Relaxed structures: AgCuCd

In AgCuCd, a fraction x of the Cd atoms was replaced by Zn. Every composition used one cell of 12 atoms with 4 of these sites, and the atoms and the lattice relaxed.

AgCuCd (Imma), relaxed in PBEsol (GPAW):
{"group": "Imma", "cell": {"a": 4.983, "b": 5.497, "c": 7.178}, "sites": [["Ag", "4a", 0, 0, 0], ["Cd", "4e", 0, 0.25, 0.3817], ["Cu", "4d", 0.25, 0.25, 0.75]]}

Ag2Cu2ZnCd (Imm2), relaxed in PBEsol (GPAW):
{"group": "Imm2", "cell": {"a": 4.88, "b": 5.48, "c": 7.109}, "sites": [["Ag", "4d", 0, 0.2492, 0.9952], ["Cd", "2a", 0, 0, 0.62], ["Cu", "4c", 0.2491, 0.5, 0.7445], ["Zn", "2b", 0, 0.5, 0.4007]]}

AgCuZn (Imma), relaxed in PBEsol (GPAW):
{"group": "Imma", "cell": {"a": 4.826, "b": 5.436, "c": 6.971}, "sites": [["Ag", "4a", 0, 0, 0], ["Cu", "4d", 0.25, 0.25, 0.75], ["Zn", "4e", 0, 0.25, 0.3928]]}
